Relaxed structures: La2Mn2CSi2

In La2Mn2CSi2, every Mn atom was replaced by Fe, Co or Cu. Each began in the structure of La2Mn2CSi2, and the atoms and the lattice relaxed within its symmetry.

La2Mn2CSi2 (C2/m), relaxed in r2SCAN (VASP):
{"group": "C2/m", "cell": {"a": 11.154, "b": 4.049, "c": 7.242, "beta": 128.67}, "sites": [["C", "2a", 0, 0, 0], ["La", "4i", 0.0553, 0.5, 0.2967], ["Mn", "4i", 0.1903, 0, 0.0809], ["Si", "4i", 0.1911, 0, 0.7624]]}

La2Co2CSi2 (C2/m), relaxed in PBEsol (Quantum ESPRESSO):
{"group": "C2/m", "cell": {"a": 10.825, "b": 3.954, "c": 7.054, "beta": 128.23}, "sites": [["C", "2a", 0, 0, 0], ["Co", "4i", 0.188, 0, 0.0711], ["La", "4i", 0.0638, 0.5, 0.3104], ["Si", "4i", 0.1834, 0, 0.7449]]}

La2Cu2CSi2 (C2/m), relaxed in r2SCAN (VASP):
{"group": "C2/m", "cell": {"a": 10.793, "b": 4.088, "c": 7.357, "beta": 128.82}, "sites": [["C", "2a", 0, 0, 0], ["Cu", "4i", 0.2089, 0, 0.3106], ["La", "4i", 0.0616, 0.5, 0.8353], ["Si", "4i", 0.1429, 0, 0.5889]]}

La2Cu2CSi2 (C2/m), relaxed in PBEsol (Quantum ESPRESSO):
{"group": "C2/m", "cell": {"a": 10.653, "b": 4.062, "c": 7.243, "beta": 128.79}, "sites": [["C", "2a", 0, 0, 0], ["Cu", "4i", 0.208, 0, 0.3102], ["La", "4i", 0.0632, 0.5, 0.8353], ["Si", "4i", 0.1444, 0, 0.5897]]}
